Relaxed structures: FeCoPt4Ni2

Films of FeCoPt4Ni2 with (100) faces were cut to different thicknesses. Each has the bulk's composition, and bare surfaces. Indices refer to the conventional cell of the ordered crystal (I4/mmm). On the tetragonal axes of the simpler crystal in which Fe and Co aren't told apart, (100) is of the type {110}. The in-plane lattice was held at the bulk's, and all atoms relaxed.

The (100) surface of FeCoPt4Ni2 (I4/mmm), 3.8 Å film, spin-polarized, relaxed in PBEsol:
16
Lattice="14.5645 0 0 0 3.7791 0 0 0 14.8908" pbc="T T F"
Pt 1.84 0 6.49
Pt 5.483 0 6.542
Pt 9.082 0 6.542
Pt 12.724 0 6.49
Fe 0 1.89 6.576
Ni 3.648 1.89 6.624
Ni 10.917 1.89 6.624
Co 7.282 1.89 6.681
Co 0 0 8.209
Ni 3.634 0 8.267
Fe 7.282 0 8.315
Ni 10.93 0 8.267
Pt 1.8 1.89 8.348
Pt 12.765 1.89 8.348
Pt 5.442 1.89 8.401
Pt 9.122 1.89 8.401

The (100) surface of FeCoPt4Ni2 (I4/mmm), 5.7 Å film, spin-polarized, relaxed in PBEsol:
24
Lattice="14.5645 0 0 0 3.7791 0 0 0 16.7815" pbc="T T F"
Pt 1.842 0 6.536
Pt 5.462 0 6.531
Pt 9.102 0 6.531
Pt 12.722 0 6.536
Fe 0 1.89 6.559
Ni 3.653 1.89 6.598
Co 7.282 1.89 6.57
Ni 10.911 1.89 6.598
Co 0 0 8.391
Ni 3.646 0 8.391
Fe 7.282 0 8.391
Ni 10.919 0 8.391
Pt 1.813 1.89 8.391
Pt 5.48 1.89 8.391
Pt 9.085 1.89 8.391
Pt 12.752 1.89 8.391
Pt 1.842 0 10.245
Pt 12.722 0 10.245
Fe 0 1.89 10.222
Ni 3.653 1.89 10.183
Co 7.282 1.89 10.211
Ni 10.911 1.89 10.183
Pt 5.462 0 10.25
Pt 9.102 0 10.25

The (100) surface of FeCoPt4Ni2 (I4/mmm), 7.6 Å film, spin-polarized, relaxed in PBEsol:
32
Lattice="14.5645 0 0 0 3.7791 0 0 0 18.6722" pbc="T T F"
Pt 1.872 0 6.521
Pt 5.437 0 6.542
Pt 9.127 0 6.542
Pt 12.692 0 6.521
Fe 0 1.89 6.583
Ni 3.659 1.89 6.62
Co 7.282 1.89 6.622
Ni 10.905 1.89 6.62
Co 0 0 8.294
Fe 7.282 0 8.319
Ni 3.639 0 8.398
Ni 10.925 0 8.398
Pt 1.806 1.89 8.387
Pt 5.479 1.89 8.415
Pt 9.086 1.89 8.415
Pt 12.758 1.89 8.387
Pt 1.803 0 10.257
Pt 5.476 0 10.285
Pt 9.089 0 10.285
Pt 12.761 0 10.257
Ni 3.643 1.89 10.275
Ni 10.922 1.89 10.275
Fe 0 1.89 10.353
Co 7.282 1.89 10.378
Co 0 0 12.05
Ni 3.623 0 12.053
Fe 7.282 0 12.089
Ni 10.942 0 12.053
Pt 1.845 1.89 12.13
Pt 12.72 1.89 12.13
Pt 5.41 1.89 12.151
Pt 9.154 1.89 12.151

The (100) surface of FeCoPt4Ni2 (I4/mmm), 9.5 Å film, spin-polarized, relaxed in PBEsol:
40
Lattice="14.5645 0 0 0 3.7791 0 0 0 20.563" pbc="T T F"
Pt 1.831 0 6.522
Pt 5.467 0 6.526
Pt 9.098 0 6.526
Pt 12.734 0 6.522
Fe 0 1.89 6.584
Ni 3.651 1.89 6.621
Co 7.282 1.89 6.615
Ni 10.913 1.89 6.621
Co 0 0 8.362
Ni 3.636 0 8.375
Fe 7.282 0 8.361
Ni 10.929 0 8.375
Pt 1.813 1.89 8.396
Pt 5.467 1.89 8.403
Pt 9.098 1.89 8.403
Pt 12.752 1.89 8.396
Pt 1.816 0 10.281
Pt 5.462 0 10.281
Pt 9.102 0 10.281
Pt 12.748 0 10.281
Fe 0 1.89 10.281
Ni 3.648 1.89 10.281
Co 7.282 1.89 10.281
Ni 10.916 1.89 10.281
Co 0 0 12.201
Ni 3.636 0 12.188
Fe 7.282 0 12.202
Ni 10.929 0 12.188
Pt 1.813 1.89 12.167
Pt 5.467 1.89 12.16
Pt 9.098 1.89 12.16
Pt 12.752 1.89 12.167
Ni 3.651 1.89 13.942
Co 7.282 1.89 13.948
Ni 10.913 1.89 13.942
Pt 1.831 0 14.041
Pt 5.467 0 14.037
Pt 9.098 0 14.037
Pt 12.734 0 14.041
Fe 0 1.89 13.979
